Relaxed structures: Pd13B2

In Pd13B2, one B atom in 4 was replaced by C or Ga. All runs used one cell of 30 atoms, in which the atoms and the lattice relaxed.

C substituting for B in Pd13B2 (P-1), 1 in 4, relaxed in r2SCAN:
30
Lattice="-4.0988 6.2499 0.0127 -0.6476 -3.0891 6.9025 5.7055 6.2468 -0.0062" pbc="T T T"
Pd 0.805 6.249 0.009
Pd 5.69 6.247 0.004
Pd -0.811 2.669 0.527
Pd -0.017 8.935 0.517
Pd -1.621 5.258 1.04
Pd 3.264 5.271 1.052
Pd 1.685 1.741 1.564
Pd 2.474 7.956 1.563
B -3.199 6.128 1.988
C 1.706 6.128 1.972
Pd 0.831 4.32 2.116
Pd 1.617 10.532 2.12
Pd -0.784 0.776 2.672
Pd 0.038 6.998 2.654
Pd -1.598 3.388 3.105
Pd 3.312 3.357 3.105
Pd -2.327 6.029 3.806
Pd 2.542 6.024 3.757
Pd 0.953 2.398 4.244
Pd 1.77 8.651 4.259
Pd -0.66 -1.125 4.777
Pd 0.135 5.114 4.808
B -0.751 3.271 4.938
B 4.17 3.28 4.933
Pd -1.531 1.411 5.35
Pd -0.722 7.675 5.354
Pd 2.574 4.161 5.843
Pd -2.338 4.145 5.876
Pd 0.962 0.481 6.376
Pd 1.771 6.733 6.391

C substituting for B in Pd13B2 (P-1), 1 in 4, relaxed in PBEsol:
30
Lattice="-4.0546 6.1989 0.0092 -0.6434 -3.0695 6.8406 5.6592 6.2059 -0.0076" pbc="T T T"
Pd 0.807 6.203 0.012
Pd 5.645 6.206 0.003
Pd -0.799 2.642 0.518
Pd -0.007 8.861 0.506
Pd -1.589 5.214 1.024
Pd 3.25 5.232 1.038
Pd 2.46 7.902 1.546
Pd 1.673 1.734 1.551
C 1.69 6.084 1.941
B -3.166 6.078 1.963
Pd 0.826 4.283 2.1
Pd 1.611 10.448 2.099
Pd 0.036 6.95 2.635
Pd -0.787 0.776 2.654
Pd 3.283 3.339 3.071
Pd -1.581 3.366 3.067
Pd 2.526 5.976 3.722
Pd -2.297 5.975 3.775
Pd 0.958 2.373 4.2
Pd 1.775 8.58 4.21
Pd -0.653 -1.113 4.73
Pd 0.143 5.078 4.759
B -0.739 3.243 4.894
B 4.139 3.257 4.89
Pd -1.516 1.392 5.301
Pd -0.708 7.609 5.302
Pd -2.322 4.113 5.825
Pd 2.545 4.134 5.792
Pd 0.953 0.482 6.321
Pd 1.762 6.687 6.332

C substituting for B in Pd13B2 (P-1), 1 in 4, relaxed in HSE06:
30
Lattice="-4.1059 6.2605 0.0214 -0.6615 -3.0931 6.8894 5.7114 6.2547 -0.0173" pbc="T T T"
Pd 0.803 6.258 0.01
Pd 5.695 6.254 -0.007
Pd -0.818 2.679 0.531
Pd -0.024 8.955 0.52
Pd -1.641 5.276 1.05
Pd 3.245 5.292 1.053
Pd 1.676 1.733 1.56
Pd 2.461 7.95 1.56
B -3.206 6.137 1.992
C 1.71 6.135 1.977
Pd 0.835 4.347 2.109
Pd 1.618 10.561 2.114
Pd 0.051 6.999 2.638
Pd -0.776 0.769 2.661
Pd -1.604 3.39 3.111
Pd 3.311 3.358 3.099
Pd 2.533 6.033 3.735
Pd -2.341 6.043 3.793
Pd 0.93 2.41 4.239
Pd 1.745 8.67 4.255
Pd -0.676 -1.14 4.769
Pd 0.118 5.11 4.797
B -0.764 3.278 4.929
B 4.162 3.285 4.913
Pd -1.536 1.426 5.338
Pd -0.728 7.698 5.34
Pd 2.576 4.156 5.819
Pd -2.34 4.143 5.86
Pd 0.953 0.479 6.358
Pd 1.761 6.737 6.374

Ga substituting for B in Pd13B2 (P-1), 1 in 4, relaxed in r2SCAN:
30
Lattice="-4.1121 6.3502 -0.0525 -0.6209 -3.1921 6.8965 5.8056 6.4008 0.0015" pbc="T T T"
Pd 0.872 6.442 -0.006
Pd -0.915 2.679 0.354
Pd 0.018 9.13 0.424
Pd 3.402 5.35 0.938
Pd -1.649 5.363 1.018
Pd 1.552 1.759 1.435
Pd 2.544 8.248 1.462
Pd 0.658 4.209 1.93
B -3.284 6.235 1.913
Pd 1.658 10.766 2.117
Ga 1.777 6.208 2.469
Pd -0.238 7.378 2.513
Pd -0.884 0.766 2.622
Pd -1.628 3.408 3.127
Pd 3.234 3.617 3.053
Pd -2.309 6.08 3.702
Pd 1.038 2.389 4.14
Pd 1.866 8.621 4.147
Pd 3.088 6.087 4.333
Pd 0.355 5.245 4.608
Pd -0.417 -1.385 4.836
B 4.276 3.274 4.776
B -0.54 3.418 4.886
Pd -0.636 7.766 5.204
Pd -1.335 1.561 5.401
Pd -2.176 4.21 5.824
Pd 2.673 4.033 5.874
Pd 1.063 0.499 6.327
Pd 1.795 6.898 6.425
Pd 1.079 9.505 6.804

Ga substituting for B in Pd13B2 (P-1), 1 in 4, relaxed in PBEsol:
30
Lattice="-4.079 6.2891 -0.0637 -0.6193 -3.1763 6.8306 5.7722 6.3477 -0.0102" pbc="T T T"
Pd 0.865 6.376 -0.003
Pd -0.911 2.646 0.339
Pd 0.029 9.047 0.394
Pd 3.39 5.313 0.92
Pd -1.634 5.308 0.993
Pd 1.536 1.749 1.41
Pd 2.531 8.174 1.421
Pd 0.64 4.168 1.907
B -3.263 6.173 1.889
Pd 1.643 10.656 2.082
Ga 1.763 6.157 2.455
Pd -0.248 7.322 2.47
Pd -0.894 0.759 2.599
Pd 3.196 3.591 2.999
Pd -1.624 3.368 3.081
Pd -2.265 6.004 3.661
Pd 1.047 2.342 4.082
Pd 1.876 8.524 4.085
Pd 3.095 6.005 4.29
Pd 0.367 5.195 4.552
B 4.258 3.255 4.711
Pd -0.388 -1.365 4.789
B -0.52 3.375 4.827
Pd -0.62 7.687 5.135
Pd -1.316 1.526 5.34
Pd 2.634 3.981 5.803
Pd -2.161 4.148 5.762
Pd 1.066 0.493 6.268
Pd 1.791 6.833 6.344
Pd 1.073 9.414 6.709

Ga substituting for B in Pd13B2 (P-1), 1 in 4, relaxed in HSE06:
30
Lattice="-4.1193 6.3579 -0.0189 -0.636 -3.1686 6.8917 5.8082 6.4037 0.0122" pbc="T T T"
Pd 0.877 6.448 -0.002
Pd -0.916 2.683 0.369
Pd 0.013 9.133 0.462
Pd -1.656 5.38 1.049
Pd 3.412 5.351 0.954
Pd 1.565 1.747 1.452
Pd 2.548 8.25 1.507
Pd 0.661 4.202 1.948
B -3.281 6.24 1.935
Pd 1.668 10.79 2.148
Ga 1.772 6.193 2.449
Pd -0.851 0.764 2.632
Pd -0.22 7.378 2.553
Pd 3.25 3.619 3.085
Pd -1.635 3.425 3.155
Pd -2.341 6.116 3.724
Pd 1.005 2.429 4.168
Pd 1.825 8.675 4.188
Pd 3.045 6.137 4.333
Pd 0.32 5.254 4.631
Pd -0.463 -1.362 4.824
B 4.258 3.303 4.807
B -0.578 3.438 4.905
Pd -0.656 7.81 5.238
Pd -1.36 1.591 5.411
Pd -2.193 4.236 5.838
Pd 2.676 4.069 5.882
Pd 1.046 0.514 6.328
Pd 1.777 6.921 6.451
Pd 1.07 9.543 6.846
